Relaxed structures: Pd3Se2

In Pd3Se2, every Pd atom was replaced by Cu or Pt. Each began in the structure of Pd3Se2, and the atoms and the lattice relaxed within its symmetry.

Pd3Se2 (R32), relaxed in optB86b-vdW (VASP):
{"group": "R32", "cell": {"a": 6.464, "c": 7.814}, "sites": [["Pd", "9d", 0, 0.2493, 0], ["Se", "6c", 0, 0, 0.2578]]}

Pd3Se2 (R32), relaxed in SCAN+rVV10 (VASP):
{"group": "R32", "cell": {"a": 6.403, "c": 7.777}, "sites": [["Pd", "9d", 0, 0.2502, 0], ["Se", "6c", 0, 0, 0.2541]]}

Pd3Se2 (R32), relaxed in HSE06 (our DFT code):
{"group": "R32", "cell": {"a": 6.443, "c": 7.837}, "sites": [["Pd", "9d", 0, 0.2508, 0], ["Se", "6c", 0, 0, 0.2481]]}

Pd3Se2 (R32), relaxed in HSEsol (our DFT code):
{"group": "R32", "cell": {"a": 6.371, "c": 7.737}, "sites": [["Pd", "9d", 0, 0.2505, 0], ["Se", "6c", 0, 0, 0.2508]]}

Pd3Se2 (R32), relaxed in rev-vdW-DF2 (CP2K):
{"group": "R32", "cell": {"a": 6.51, "c": 7.854}, "sites": [["Pd", "9d", 0, 0.249, 0], ["Se", "6c", 0, 0, 0.26]]}

Cu3Se2 (R32), relaxed in PBEsol (our DFT code):
{"group": "R32", "cell": {"a": 6.222, "c": 7.241}, "sites": [["Cu", "9d", 0, 0.244, 0], ["Se", "6c", 0, 0, 0.2731]]}

Cu3Se2 (R32), relaxed in optB86b-vdW (VASP):
{"group": "R32", "cell": {"a": 6.303, "c": 7.33}, "sites": [["Cu", "9d", 0, 0.2441, 0], ["Se", "6c", 0, 0, 0.2732]]}

Cu3Se2 (R32), relaxed in SCAN+rVV10 (VASP):
{"group": "R32", "cell": {"a": 6.201, "c": 7.356}, "sites": [["Cu", "9d", 0, 0.2437, 0], ["Se", "6c", 0, 0, 0.2696]]}

Cu3Se2 (R32), relaxed in HSE06 (our DFT code):
{"group": "R32", "cell": {"a": 6.389, "c": 7.266}, "sites": [["Cu", "9d", 0, 0.2479, 0], ["Se", "6c", 0, 0, 0.267]]}

Cu3Se2 (R32), relaxed in HSEsol (our DFT code):
{"group": "R32", "cell": {"a": 6.299, "c": 7.147}, "sites": [["Cu", "9d", 0, 0.2467, 0], ["Se", "6c", 0, 0, 0.2701]]}

Pt3Se2 (R32), unstable to distortion according to a learned potential, relaxed in PBEsol (our DFT code):
{"group": "R32", "cell": {"a": 6.403, "c": 7.797}, "sites": [["Pt", "9d", 0, 0.2492, 0], ["Se", "6c", 0, 0, 0.2656]]}

Pt3Se2 (R32), unstable to distortion according to a learned potential, relaxed in optB86b-vdW (VASP):
{"group": "R32", "cell": {"a": 6.47, "c": 7.847}, "sites": [["Pt", "9d", 0, 0.2481, 0], ["Se", "6c", 0, 0, 0.2687]]}

Pt3Se2 (R32), unstable to distortion according to a learned potential, relaxed in SCAN+rVV10 (VASP):
{"group": "R32", "cell": {"a": 6.336, "c": 7.758}, "sites": [["Pt", "9d", 0, 0.2492, 0], ["Se", "6c", 0, 0, 0.2674]]}

Pt3Se2 (R32), unstable to distortion according to a learned potential, relaxed in HSE06 (our DFT code):
{"group": "R32", "cell": {"a": 6.414, "c": 7.845}, "sites": [["Pt", "9d", 0, 0.25, 0], ["Se", "6c", 0, 0, 0.2596]]}

Pt3Se2 (R32), unstable to distortion according to a learned potential, relaxed in HSEsol (our DFT code):
{"group": "R32", "cell": {"a": 6.355, "c": 7.777}, "sites": [["Pt", "9d", 0, 0.2498, 0], ["Se", "6c", 0, 0, 0.2615]]}

Pt3Se2 (R32), unstable to distortion according to a learned potential, relaxed in rev-vdW-DF2 (CP2K):
{"group": "R32", "cell": {"a": 6.496, "c": 7.865}, "sites": [["Pt", "9d", 0, 0.2471, 0], ["Se", "6c", 0, 0, 0.272]]}

Cu3Se2 (R32), held on the lattice of Pd3Se2, relaxed in r2SCAN (our DFT code):
{"group": "R32", "cell": {"a": 6.457, "c": 7.852}, "sites": [["Cu", "9d", 0, 0.2548, 0], ["Se", "6c", 0, 0, 0.2496]]}

Cu3Se2 (R32), held on the lattice of Pd3Se2, relaxed in PBEsol (our DFT code):
{"group": "R32", "cell": {"a": 6.391, "c": 7.772}, "sites": [["Cu", "9d", 0, 0.2505, 0], ["Se", "6c", 0, 0, 0.2548]]}

Cu3Se2 (R32), held on the lattice of Pd3Se2, relaxed in optB86b-vdW (VASP):
{"group": "R32", "cell": {"a": 6.464, "c": 7.814}, "sites": [["Cu", "9d", 0, 0.2498, 0], ["Se", "6c", 0, 0, 0.2573]]}

Cu3Se2 (R32), held on the lattice of Pd3Se2, relaxed in SCAN+rVV10 (VASP):
{"group": "R32", "cell": {"a": 6.403, "c": 7.777}, "sites": [["Cu", "9d", 0, 0.2529, 0], ["Se", "6c", 0, 0, 0.253]]}

Cu3Se2 (R32), held on the lattice of Pd3Se2, relaxed in HSE06 (our DFT code):
{"group": "R32", "cell": {"a": 6.444, "c": 7.837}, "sites": [["Cu", "9d", 0, 0.2541, 0], ["Se", "6c", 0, 0, 0.2506]]}

Cu3Se2 (R32), held on the lattice of Pd3Se2, relaxed in HSEsol (our DFT code):
{"group": "R32", "cell": {"a": 6.371, "c": 7.737}, "sites": [["Cu", "9d", 0, 0.2524, 0], ["Se", "6c", 0, 0, 0.2528]]}
